Tetragonal Li3MgRe2Pd18 from first principles

This crystal was built from Mg2WPd9 (P4/mmm) by replacing 75% of the Mg by Li in an ordered pattern, then replacing W by Re.

Method
r2SCAN: meta-GGA DFT (our DFT code), gave the structure
HSE06: hybrid DFT (our DFT code), at the r2SCAN geometry
PBEsol: plane-wave DFT (our DFT code), relaxed for itself
SevenNet-0: machine-learned potential, relaxed for itself

Computing times, on virtual CPUs of a shared AMD EPYC server
Method | k-points | One run
r2SCAN (our DFT code) | 6×6×6 | 3.2 min on 2 CPUs
r2SCAN (VASP) | 6×6×6 | not given
PBEsol (our DFT code) | 6×6×6 | 2 min on 2 CPUs
r2SCAN+rVV10 (our DFT code) | 6×6×6 | 2.1 min on 2 CPUs
HSE06 (our DFT code) | 6×6×6 | 4.6 min on 16 CPUs
HSE03 (our DFT code) | 6×6×6 | 3.3 min on 16 CPUs
SevenNet-0 | n/a | under 1 s on 1 CPU
One run is the wall time to compute the 24-atom cell from scratch, at fixed geometry with those k-points, plus any analysis of its bands, orbitals and charges, which differs between methods.

HSE06 tends to make a metal's bands too wide and its moments too large, so a GGA is often nearer to measurement. The density of states is a broadened average over interpolated bands, and can be 20% or more from the value at the Fermi level itself.

Properties
Formation energy (eV/atom): r2SCAN gives −0.144, PBEsol gives −0.152, SevenNet-0 gives −0.204
Volume per atom (Å³): r2SCAN gives 14.62, PBEsol gives 14.30, SevenNet-0 gives 15.09
Density of states within 0.4 eV of E_F (states/eV per atom): r2SCAN gives 0.90, HSE06 gives 0.68, PBEsol gives 0.94

It has no band gap in r2SCAN, and the states at the Fermi level are mainly Pd d. It has none in HSE06 or HSE03 either.

Stability
At 0 K, SevenNet-0 finds it unstable, with imaginary vibration at the zone centre (down to 31i cm⁻¹).

Structure
data_Li3MgRe2Pd18
_symmetry_space_group_name_H-M 'I4mm'
_symmetry_Int_Tables_number 107
_cell_length_a 5.482
_cell_length_b 5.482
_cell_length_c 23.344
_cell_angle_alpha 90
_cell_angle_beta 90
_cell_angle_gamma 90
loop_
_atom_site_label
_atom_site_fract_x
_atom_site_fract_y
_atom_site_fract_z
Li1 0 0 0.1688
Li2 0 0 0.67
Li3 0 0 0.3299
Mg1 0 0 0.8303
Pd1 0 0.5 0.0006
Pd2 0.2488 0.2488 0.2487
Pd3 0 0.5 0.1652
Pd4 0 0.5 0.3342
Pd5 0.2496 0.2496 0.0812
Pd6 0.2502 0.2502 0.42
Re1 0 0 0.0009
Re2 0 0 0.5006